Cubic Sm3La2Fe3Ga2 from first principles

The starting structure is that of La5Ru3Al2 (I213), with the La on one of its sites replaced by Sm, Ru replaced by Fe, and Al replaced by Ga.

VASP relaxed the atoms and the lattice in PBE, with PBE PAW potentials (Fe_pv, Ga_d, La, Sm_3), a 520 eV cutoff, Gaussian smearing of 0.1 eV and 4×4×4 k-points along the computed cell's own vectors. The spins are collinear and spin–orbit coupling is left out, so no moment has an orbital part. An atom's moment is the part within a sphere round it, so the atoms' moments needn't add up to the cell's. In a test, a search of spin orders like the one below ended with antiparallel spins for three in four known antiferromagnets, and with parallel ones for seven in eight ferromagnets.

Computing times, on virtual CPUs of a shared Intel Xeon server
Method | k-points | Work | Runs | Total CPU time
PBE (VASP) | 4×4×4 | 1 cell of 20 atoms, relaxed | 4 | 16 h
A total includes any relaxation, mostly from another method's geometry, and further runs for band edges, spin states, other properties or references, whose cells and meshes can differ.

The 4f electrons of Sm are frozen in the core, as in Sm³⁺, so no computed moment includes theirs. By Hund's rules the free ion has 0.71 μB, from spin and orbit together, and a crystal's field can lower that. The PBE formation energy is against the pure elements, each relaxed by the same method, and has no fitted corrections. In a test on known compounds, such values lay typically 0.05 eV per atom from measured enthalpies, and over 0.18 in one case of ten. It doesn't show whether the crystal is stable against other compounds.

The crystal is cubic, I213 (No. 199), with a = 9.588 Å. These and the sites are of the conventional cell, and the computed one has 20 atoms.

Element | Site | Position | Spin moment in PBE, without the 4f electrons of Sm (μB)
Fe | 12b | 0, 1/4, 0.8678 | 0.00
Ga | 8a | 0.2951, 0.2951, 0.2951 | 0.00
La | 8a | 0.1042, 0.1042, 0.1042 | 0.00
Sm | 12b | 0, 1/4, 0.4401 | 0.00

Net spin moment of the 20-atom cell, without the 4f electrons of Sm: PBE gives 0.00 μB
Formation energy: PBE gives −0.137 eV/atom
Volume: PBE gives 22.04 Å³ per atom

In PBE the state given has no atom with a moment of 0.1 μB or more, and no gap or one of under 0.1 eV. Its spins started with sizes of 3 μB on Fe. The crystal was first relaxed from a start with parallel spins, and two other patterns of signs were then tried at that geometry. The first state is the one given. The nearest other had antiparallel spins that cancel, and lay within 1 meV per atom of Fe of it, above or below. So small a difference leaves the true order open. The relaxation kept the symmetry of the atoms and their starting spins. Any distortions of under 0.02 Å were then averaged out.